Hexagonal Lu4SnN2S from first principles

Lu4SnN2S was built from Sc4SnN2S (P-6m2) by replacing Sc by Lu.

Method
The geometry is from r2SCAN (our DFT code, 500 eV cutoff) under symmetry constraints. Values from PBEsol (our DFT code) follow a separate relaxation.

Computing times, on virtual CPUs of a shared AMD EPYC server
Method | k-points | One run
r2SCAN (our DFT code) | 13×13×3 | 90 s on 1 CPU
PBEsol (our DFT code) | 13×13×3 | 48 s on 1 CPU
r2SCAN+SOC (our DFT code) | 13×13×3 | 2.8 min on 4 CPUs
HSE06 (our DFT code) | 11×11×3 | 84 s on 8 CPUs
HSEsol (our DFT code) | 11×11×3 | 72 s on 8 CPUs
One run is the wall time to compute the 8-atom cell from scratch, at fixed geometry with those k-points, plus any analysis of its bands, orbitals and charges, which differs between methods.

The formation energy's elemental references include the S8 molecule. The resistivity is only the part that phonons cause in a perfect, ordered crystal, by the Boltzmann equation with harmonic phonons and no thermal expansion. In tests, half of 74 compounds measured 1.1 to 2 times r2SCAN's value, or 1.2 to 2.1 times PBEsol's, in part from their defects. A quarter measured more, carbides often several times as much, and a few about a third less than was computed. The mean over directions is the inverse of the mean conductivity, and is near a polycrystal's value.

Structure
data_Lu4SnN2S
_symmetry_space_group_name_H-M 'P-6m2'
_symmetry_Int_Tables_number 187
_cell_length_a 3.468
_cell_length_b 3.468
_cell_length_c 13.528
_cell_angle_alpha 90
_cell_angle_beta 90
_cell_angle_gamma 120
loop_
_atom_site_label
_atom_site_fract_x
_atom_site_fract_y
_atom_site_fract_z
N1 0.3333 0.6667 0.2734
S1 0 0 0.5
Lu1 0.6667 0.3333 0.3654
Lu2 0 0 0.1788
Sn1 0.6667 0.3333 0

Properties
Formation energy (eV/atom): r2SCAN gives −1.696, PBEsol gives −1.620
Volume per atom (Å³): r2SCAN gives 17.62, PBEsol gives 17.17
Resistivity from phonons at 300 K (mean over directions), in μΩ cm: r2SCAN gives 28.2, PBEsol gives 20.8
Bulk modulus (GPa): PBEsol gives 124

It has no band gap in r2SCAN, and the states at the Fermi level are mainly Lu d. It has none in HSE06 or HSEsol either. VdW-DF2 in the program VASP disagrees on the volume per atom, giving 19.09 Å³.

Stability
At 0 K, r2SCAN finds no imaginary vibration in a supercell of 400 atoms.